Relaxed structures: Zn4SSe3

One point defect at a time was put into Zn4SSe3: Se vacancy (site 2 of 3); Se vacancy (site 3 of 3). The perfect cell has 32 atoms. Its lattice was held, and the atoms relaxed.

A neutral Se vacancy (site 2 of 3) in Zn4SSe3 (P3m1), 32-atom cell, relaxed in HSE06:
31
Lattice="7.9568 0 0 -3.9784 6.8908 0 0 0 13.0507" pbc="T T T"
Se -0.051 4.563 2.351
Se 1.794 1.034 2.492
Se 5.947 1.099 2.451
Se 3.927 4.598 2.451
Zn 1.937 3.367 3.172
Zn -0.093 6.883 3.172
Zn 5.93 3.422 3.27
Zn 3.772 6.77 3.739
Se 5.867 3.386 5.722
Se 1.948 3.511 5.665
Se 0.038 6.82 5.665
Zn 6.3 0.82 6.253
Zn 3.861 5.043 6.253
Zn -0.118 4.524 6.573
Zn 2.523 1.455 6.732
Se 6.037 1.131 8.857
Se 4 4.659 8.857
Se 0.014 4.6 9.038
Se 2.048 1.181 9.067
Zn 5.946 3.431 9.806
Zn 4.072 0.02 9.883
Zn 2.055 3.514 9.883
Zn 3.965 6.881 9.876
S 5.931 3.423 12.201
S 3.971 6.885 12.231
S 3.976 0.008 12.256
S 1.996 3.437 12.256
Zn -0.027 4.577 12.925
Zn 1.958 1.128 13.02
Zn 5.974 1.135 12.997
Zn 3.972 4.604 12.997

A neutral Se vacancy (site 2 of 3) in Zn4SSe3 (P3m1), 32-atom cell, relaxed in PBEsol:
31
Lattice="7.8559 0 0 -3.9279 6.8034 0 0 0 12.9071" pbc="T T T"
Se -0.052 4.504 2.316
Se 5.883 1.077 2.435
Se 3.876 4.554 2.435
Se 1.739 1.002 2.474
Zn 1.913 3.313 3.126
Zn -0.101 6.801 3.126
Zn 5.853 3.378 3.236
Zn 3.697 6.668 3.791
Se 1.918 3.474 5.59
Se 0.041 6.724 5.59
Se 5.779 3.335 5.663
Zn 6.238 0.79 6.159
Zn 3.804 5.005 6.159
Zn -0.125 4.462 6.507
Zn 2.505 1.444 6.659
Se 5.968 1.118 8.733
Se 3.954 4.607 8.733
Se 0.017 4.544 8.943
Se 2.025 1.168 8.972
Zn 5.869 3.386 9.695
Zn 4.031 0.028 9.777
Zn 2.041 3.475 9.777
Zn 3.916 6.795 9.77
S 3.929 0.012 12.124
S 1.976 3.394 12.124
S 5.852 3.377 12.064
S 3.924 6.799 12.094
Zn -0.026 4.519 12.773
Zn 1.935 1.115 12.884
Zn 5.905 1.12 12.86
Zn 3.923 4.551 12.86

A neutral Se vacancy (site 2 of 3) in Zn4SSe3 (P3m1), 32-atom cell, relaxed in r2SCAN:
31
Lattice="7.903 0 0 -3.9515 6.8442 0 0 0 12.9824" pbc="T T T"
Se -0.053 4.531 2.334
Se 5.91 1.086 2.443
Se 3.897 4.573 2.443
Se 1.767 1.018 2.486
Zn 1.923 3.337 3.152
Zn -0.098 6.838 3.152
Zn 5.888 3.398 3.253
Zn 3.725 6.712 3.778
Se 1.931 3.488 5.63
Se 0.037 6.77 5.63
Se 5.822 3.36 5.689
Zn 6.275 0.792 6.2
Zn 3.825 5.036 6.2
Zn -0.123 4.49 6.542
Zn 2.527 1.457 6.703
Se 6.002 1.123 8.797
Se 3.975 4.633 8.797
Se 2.037 1.174 9.019
Se 0.015 4.57 8.992
Zn 4.051 0.024 9.832
Zn 5.905 3.407 9.751
Zn 2.048 3.494 9.832
Zn 3.94 6.836 9.826
S 5.888 3.398 12.134
S 3.951 0.01 12.192
S 1.985 3.414 12.192
S 3.946 6.839 12.164
Zn 5.937 1.126 12.934
Zn -0.027 4.546 12.854
Zn 3.945 4.576 12.934
Zn 1.945 1.121 12.96

A neutral Se vacancy (site 2 of 3) in Zn4SSe3 (P3m1), 32-atom cell, relaxed in r2SCAN+D3(BJ):
31
Lattice="7.8585 0 0 -3.9292 6.8056 0 0 0 12.916" pbc="T T T"
Se -0.054 4.504 2.318
Se 5.884 1.076 2.434
Se 3.876 4.555 2.434
Se 1.75 1.009 2.478
Zn 1.912 3.319 3.135
Zn -0.097 6.8 3.135
Zn 5.853 3.378 3.236
Zn 3.71 6.677 3.785
Se 1.919 3.474 5.599
Se 0.04 6.728 5.599
Se 5.78 3.335 5.663
Zn 6.254 0.781 6.163
Zn 3.805 5.023 6.163
Zn -0.128 4.461 6.51
Zn 2.51 1.447 6.663
Se 5.969 1.117 8.74
Se 3.953 4.608 8.74
Se 0.015 4.544 8.948
Se 2.022 1.166 8.971
Zn 5.868 3.386 9.699
Zn 4.029 0.026 9.782
Zn 2.039 3.474 9.782
Zn 3.916 6.796 9.777
S 3.928 0.011 12.131
S 1.976 3.394 12.131
S 5.852 3.377 12.07
S 3.924 6.801 12.102
Zn -0.028 4.519 12.783
Zn 1.934 1.115 12.897
Zn 5.905 1.12 12.872
Zn 3.924 4.552 12.872

A neutral Se vacancy (site 3 of 3) in Zn4SSe3 (P3m1), 32-atom cell, relaxed in HSE06:
31
Lattice="7.9568 0 0 -3.9784 6.8908 0 0 0 13.0507" pbc="T T T"
Se 1.976 1.19 2.365
Se 5.955 1.156 2.435
Se 0.001 4.641 2.378
Se 3.951 4.642 2.377
Zn -2.002 3.488 3.217
Zn 0.023 0.049 3.322
Zn 3.929 0.049 3.322
Zn 1.976 3.478 3.274
Se -2.002 3.515 5.686
Se 1.976 3.55 5.733
Se 0.118 0.169 5.818
Se 3.834 0.17 5.818
Zn 5.954 1.169 6.448
Zn -0.027 4.725 6.508
Zn 3.979 4.725 6.508
Zn 1.975 1.444 7.183
Se 5.955 1.206 8.988
Se 0.004 4.542 8.993
Se 3.947 4.542 8.993
Zn 1.976 2.867 9.397
Zn -2.002 3.504 9.935
Zn 0.274 6.702 9.975
Zn 3.679 6.702 9.974
S 1.976 3.362 12.044
S -0.005 6.861 12.249
S 3.958 6.861 12.249
S 5.955 3.426 12.273
Zn 1.976 1.185 12.941
Zn 0.051 4.513 12.938
Zn 3.901 4.513 12.937
Zn 5.955 1.14 13.008

A neutral Se vacancy (site 3 of 3) in Zn4SSe3 (P3m1), 32-atom cell, relaxed in PBEsol:
31
Lattice="7.8559 0 0 -3.9279 6.8034 0 0 0 12.9071" pbc="T T T"
Se 1.951 1.171 2.332
Se 0.007 4.582 2.345
Se 3.895 4.582 2.344
Se 5.879 1.134 2.408
Zn -1.977 3.442 3.173
Zn 1.951 3.426 3.247
Zn 0.026 0.046 3.296
Zn 3.876 0.045 3.296
Se -1.977 3.469 5.614
Se 1.951 3.485 5.683
Se 0.136 0.174 5.765
Se 3.766 0.174 5.765
Zn 5.879 1.149 6.369
Zn -0.026 4.665 6.438
Zn 3.928 4.665 6.438
Zn 1.951 1.428 7.165
Se 5.878 1.208 8.87
Se 0.016 4.477 8.892
Se 3.886 4.478 8.893
Zn 1.951 2.831 9.339
Zn -1.977 3.468 9.827
Zn 0.252 6.64 9.847
Zn 3.651 6.641 9.847
S 1.951 3.312 11.887
S 5.879 3.381 12.14
S -0.007 6.773 12.11
S 3.909 6.773 12.109
Zn 1.951 1.159 12.791
Zn 0.051 4.459 12.782
Zn 3.851 4.459 12.782
Zn 5.879 1.119 12.86

A neutral Se vacancy (site 3 of 3) in Zn4SSe3 (P3m1), 32-atom cell, relaxed in r2SCAN:
31
Lattice="7.903 0 0 -3.9515 6.8442 0 0 0 12.9824" pbc="T T T"
Se 1.963 1.181 2.349
Se 5.915 1.147 2.423
Se 0.003 4.61 2.362
Se 3.923 4.611 2.362
Zn -1.989 3.465 3.199
Zn 0.025 0.049 3.311
Zn 3.902 0.048 3.311
Zn 1.963 3.453 3.259
Se -1.989 3.493 5.652
Se 1.963 3.527 5.703
Se 0.123 0.175 5.792
Se 3.803 0.175 5.791
Zn 5.914 1.161 6.413
Zn -0.027 4.697 6.474
Zn 3.953 4.698 6.474
Zn 1.962 1.446 7.173
Se 5.913 1.203 8.936
Se 0.007 4.509 8.943
Se 3.918 4.51 8.944
Zn 1.963 2.832 9.345
Zn -1.989 3.484 9.885
Zn 0.277 6.655 9.923
Zn 3.648 6.656 9.923
S 1.963 3.334 11.968
S 5.914 3.402 12.208
S -0.006 6.813 12.183
S 3.931 6.813 12.183
Zn 5.914 1.131 12.942
Zn 1.963 1.173 12.872
Zn 0.053 4.481 12.866
Zn 3.873 4.481 12.866

A neutral Se vacancy (site 3 of 3) in Zn4SSe3 (P3m1), 32-atom cell, relaxed in r2SCAN+D3(BJ):
31
Lattice="7.8585 0 0 -3.9292 6.8056 0 0 0 12.916" pbc="T T T"
Se 1.952 1.171 2.336
Se 0.007 4.584 2.345
Se 3.896 4.584 2.346
Se 5.881 1.136 2.408
Zn -1.977 3.445 3.175
Zn 0.025 0.045 3.3
Zn 3.878 0.045 3.3
Zn 1.952 3.426 3.251
Se -1.977 3.473 5.615
Se 1.952 3.484 5.685
Se 0.128 0.17 5.769
Se 3.776 0.17 5.769
Zn 5.881 1.156 6.379
Zn -0.024 4.663 6.444
Zn 3.927 4.663 6.444
Zn 1.953 1.417 7.168
Se 5.882 1.209 8.882
Se 0.017 4.486 8.901
Se 3.888 4.485 8.9
Zn 1.953 2.808 9.342
Zn -1.976 3.475 9.83
Zn 0.241 6.651 9.848
Zn 3.658 6.646 9.85
S 1.952 3.312 11.899
S 5.881 3.384 12.146
S -0.01 6.779 12.111
S 3.912 6.778 12.112
Zn 1.952 1.16 12.807
Zn 0.051 4.462 12.792
Zn 3.852 4.461 12.793
Zn 5.881 1.122 12.87
